Relaxed structures: Mg2ZnO3

Films of Mg2ZnO3 with (001) faces were cut to different thicknesses. Each has the bulk's composition, and bare surfaces. Indices refer to the conventional cell of the ordered crystal (Immm). On the cubic axes of the simpler crystal in which Mg and Zn aren't told apart, (001) is of the type {110}. The in-plane lattice was held at the bulk's, and all atoms relaxed.

The (001) surface of Mg2ZnO3 (Immm), 18.2 Å film, relaxed in PBE:
24
Lattice="4.276 0 0 0 3.0306 0 0 0 29.7185" pbc="T T F"
O 2.138 0 6.545
Mg 0 0 6.706
Zn 2.138 1.515 7.949
O 0 1.515 8.024
Mg 0 0 9.594
O 2.138 0 9.612
O 0 1.515 11.036
Mg 2.138 1.515 11.069
Zn 0 0 12.599
O 2.138 0 12.591
O 0 1.515 14.143
Mg 2.138 1.515 14.088
Mg 0 0 15.63
O 2.138 0 15.575
O 0 1.515 17.127
Zn 2.138 1.515 17.12
Mg 0 0 18.649
O 2.138 0 18.682
O 0 1.515 20.107
Mg 2.138 1.515 20.124
O 2.138 0 21.694
Zn 0 0 21.77
Mg 2.138 1.515 23.012
O 0 1.515 23.173
